Relaxed structures: Rh2Co3

Films of Rh2Co3 were cut with (11-20) or (10-11) faces. Each has the bulk's composition, and bare surfaces. Indices refer to the conventional cell of the ordered crystal (R-3m). On the cubic axes of the simpler crystal in which Co and Rh aren't told apart, (11-20) is of the type {110} and (10-11) is of the type {733}. The in-plane lattice was held at the bulk's, and all atoms relaxed.

Rh2Co3 (R-3m), spin-polarized, relaxed in PBEsol:
{"group": "R-3m", "cell": {"a": 2.585, "c": 30.949}, "sites": [["Co", "3a", 0, 0, 0], ["Co", "6c", 0, 0, 0.1973], ["Rh", "6c", 0, 0, 0.4008]]}

The (11-20) surface of Rh2Co3 (R-3m), 10.3 Å film, spin-polarized, relaxed in r2SCAN:
40
Lattice="10.5279 -0.0011 0 -0.6481 4.4793 0 0 0 22.0488" pbc="T T F"
Rh 8.307 0.433 6.461
Rh 1.572 4.045 6.461
Co -0.324 2.24 6.703
Co 4.112 1.323 6.804
Co 5.768 3.155 6.804
Co 0 0 7.721
Rh 1.871 1.807 7.689
Rh 8.009 2.672 7.689
Co 6.15 0.887 7.829
Co 3.73 3.591 7.829
Rh 8.352 0.432 9.044
Rh 1.528 4.046 9.044
Co 4.077 1.365 9.146
Co -0.324 2.24 9.098
Co 5.803 3.113 9.146
Co 0 0 10.335
Co 6.119 0.875 10.356
Rh 1.859 1.808 10.385
Rh 8.021 2.67 10.385
Co 3.761 3.603 10.356
Rh 8.345 0.43 11.664
Co 4.085 1.363 11.693
Co -0.324 2.24 11.714
Co 5.795 3.115 11.693
Rh 1.535 4.048 11.664
Co 6.127 0.873 12.903
Co 3.753 3.605 12.903
Co 0 0 12.95
Rh 1.852 1.806 13.004
Rh 8.028 2.672 13.004
Co 4.054 1.351 14.22
Co 5.826 3.127 14.22
Co -0.324 2.24 14.328
Rh 8.333 0.432 14.36
Rh 1.547 4.046 14.36
Co 6.092 0.916 15.245
Co 3.788 3.562 15.245
Co 0 0 15.346
Rh 1.896 1.805 15.587
Rh 7.983 2.673 15.587

The (11-20) surface of Rh2Co3 (R-3m), 10.3 Å film, spin-polarized, relaxed in PBEsol:
40
Lattice="10.4236 0 0 -0.6412 4.4317 0 0 0 22.0488" pbc="T T F"
Rh 8.238 0.43 6.501
Rh 1.545 4.002 6.501
Co -0.321 2.216 6.723
Co 4.067 1.336 6.809
Co 5.715 3.095 6.809
Rh 1.847 1.791 7.729
Rh 7.935 2.641 7.729
Co 0 0 7.759
Co 6.076 0.879 7.848
Co 3.707 3.553 7.848
Rh 8.265 0.426 9.059
Co -0.321 2.216 9.112
Rh 1.517 4.006 9.059
Co 4.048 1.353 9.153
Co 5.734 3.079 9.153
Co 0 0 10.344
Co 6.046 0.87 10.369
Rh 1.843 1.791 10.394
Rh 7.939 2.641 10.394
Co 3.736 3.562 10.369
Rh 8.26 0.425 11.655
Co 4.057 1.346 11.68
Co -0.321 2.216 11.705
Co 5.726 3.085 11.68
Rh 1.523 4.007 11.655
Co 0 0 12.937
Co 6.055 0.863 12.896
Co 3.728 3.569 12.896
Rh 1.838 1.79 12.99
Rh 7.945 2.642 12.99
Co 4.027 1.337 14.201
Co 5.755 3.095 14.201
Rh 8.256 0.425 14.32
Co -0.321 2.216 14.29
Rh 1.527 4.006 14.32
Co 6.036 0.88 15.24
Co 3.747 3.552 15.24
Co 0 0 15.326
Rh 1.865 1.786 15.547
Rh 7.917 2.646 15.547

The (10-11) surface of Rh2Co3 (R-3m), 11.2 Å film, spin-polarized, relaxed in r2SCAN:
25
Lattice="10.5279 -0.001 0 -0.324 2.5929 0 0 0 23.7228" pbc="T T F"
Rh 8.106 2.33 6.49
Co 4.201 0.525 7.24
Co 10.191 1.274 7.506
Co 5.864 2.05 7.909
Rh 1.914 0.239 8.131
Rh 8.017 1.002 8.723
Co 3.761 1.787 9.244
Co 9.883 2.552 9.625
Co 5.8 0.725 10.121
Rh 1.545 1.51 10.432
Rh 7.7 2.279 11.003
Co 3.762 0.47 11.416
Co 9.88 1.235 11.861
Co 5.471 2 12.307
Rh 1.532 0.192 12.719
Rh 7.687 0.961 13.29
Co 3.432 1.746 13.601
Co 9.554 2.511 14.098
Co 5.472 0.684 14.478
Rh 1.215 1.469 14.999
Rh 7.319 2.231 15.592
Co 3.369 0.421 15.814
Co 9.57 1.196 16.217
Co 5.032 1.945 16.483
Rh 1.126 0.141 17.233

The (10-11) surface of Rh2Co3 (R-3m), 11.2 Å film, spin-polarized, relaxed in PBEsol:
25
Lattice="10.4236 0 0 -0.3206 2.5653 0 0 0 23.7228" pbc="T T F"
Rh 8.014 2.304 6.576
Co 4.125 0.516 7.254
Co 10.09 1.261 7.558
Co 5.775 2.024 7.981
Rh 1.87 0.234 8.143
Rh 7.933 0.991 8.78
Co 3.736 1.77 9.25
Co 9.793 2.527 9.666
Co 5.729 0.716 10.128
Rh 1.548 1.496 10.435
Rh 7.622 2.255 11.032
Co 3.739 0.467 11.432
Co 9.782 1.223 11.861
Co 5.403 1.978 12.291
Rh 1.519 0.19 12.691
Rh 7.594 0.949 13.288
Co 3.412 1.729 13.594
Co 9.452 2.484 14.057
Co 5.405 0.675 14.473
Rh 1.208 1.454 14.942
Rh 7.272 2.211 15.58
Co 3.367 0.421 15.742
Co 9.475 1.184 16.165
Co 5.016 1.93 16.468
Rh 1.127 0.141 17.147
